Computed properties of Fe5Co2PtNi2 (P4/mmm)

The starting structure is that of CoFe (Pm-3m), with 2/5 of the Co replaced by Ni and 1/5 of the Co replaced by Pt in one ordered arrangement.

The geometry is from PBEsol (VASP, 500 eV cutoff) under symmetry constraints. Values from the machine-learned potential PET-OMat-S follow a separate relaxation.

Computing times, on virtual CPUs of a shared server
Method | k-points | One run
PBEsol (VASP) | 10×10×2 | 2.5 min on 8 CPUs
PET-OMat-S | n/a | under 1 s on 1 CPU
One run is the wall time to compute the 10-atom cell from scratch, at fixed geometry with those k-points, plus any analysis of its bands, orbitals and charges, which differs between methods.

A machine-learned potential finds that this structure, once disturbed, distorts and gains at least 26 meV per atom. The density of states is a broadened average over interpolated bands, and can be 20% or more from the value at the Fermi level itself. The spins were started parallel, and another order may lie lower.

The crystal is tetragonal (P4/mmm). Its primitive cell in extended XYZ format, in Å:
10
Lattice="2.9312 0 0 0 2.9312 0 0 0 13.3697" pbc="T T T"
Fe 0 0 11.772
Fe 0 0 1.598
Fe 0 0 4.151
Fe 0 0 6.685
Fe 0 0 9.219
Co 1.466 1.466 2.842
Co 1.466 1.466 10.528
Ni 1.466 1.466 5.423
Ni 1.466 1.466 7.947
Pt 1.466 1.466 0

Property | Method and value
Formation energy (eV/atom) | PBEsol gives 0.022, PET-OMat-S gives −0.020
Spin moment per atom (μB) | PBEsol gives 1.87
Volume per atom (Å³) | PBEsol gives 11.49, PET-OMat-S gives 11.99
Density of states at E_F (states/eV per atom) | PBEsol gives 1.13

It has no band gap in PBEsol.

At 0 K, PET-OMat-S finds it unstable against strain. In PBEsol it is unstable against its elements.